Triclinic Be2Zn3CdTe6 from first principles

Be2Zn3CdTe6 was built from BeZn2Te3 (Imm2; itself made from ZnTe by substitution) by replacing 25% of the Zn by Cd in an ordered pattern.

How was it computed?
We optimised the atoms and lattice with plane-wave PBEsol.

Computing times, on virtual CPUs of a shared Intel Xeon (Granite Rapids) server
Method | k-points | One run
PBEsol | 4×4×4 | 3.1 min on 2 CPUs
One run is the wall time to compute the 12-atom cell from scratch, at fixed geometry with those k-points, plus any analysis of its bands, orbitals and charges, which differs between methods.

Spin-orbit coupling is left out of the properties listed below, though the crystal holds Te.

What does the calculation predict?
Property | PBEsol
Band gap (eV) | 1.66
Formation energy (eV/atom) | −0.363
Volume per atom (Å³) | 26.71
Mean static permittivity | 10.7
Bulk modulus (GPa) | 51
Harmonic-mean electron mass (m_e) | 0.132

In PBEsol the gap is direct in this ordered cell; the valence edge is mainly Te p; the conduction edge is mainly Zn s and Te s.

What is known of its stability?
At 0 K, PBEsol finds no imaginary vibration at the zone centre. Its PBEsol energy of mixing from BeZn2Te3 and BeCd2Te3 in the Imm2 structure is +5 meV/atom.

Where are the atoms?
The crystal is triclinic (P1). Its primitive cell in POSCAR format:
Be2Zn3CdTe6
1.0
2.1084 -6.3304 3.0025
-2.1071 -6.3303 -3.0032
4.2146 -0.0007 -6.0051
Be Cd Zn Te
2 1 3 6
Direct
0.7496 0.2485 0.2493
0.253 0.7527 0.7501
0.0879 0.5826 0.2485
0.5863 0.0876 0.7491
0.4159 0.9124 0.2519
0.9101 0.4131 0.7482
0.6932 0.9883 0.1277
0.2121 0.4712 0.649
0.4032 0.6145 0.1081
0.887 0.1123 0.6103
0.0245 0.2739 0.1268
0.5273 0.7928 0.631

Be has 4 Te at 2.41 to 2.51 Å; Zn has 4 Te at 2.60 to 2.65 Å; Cd has 4 Te at 2.76 to 2.78 Å.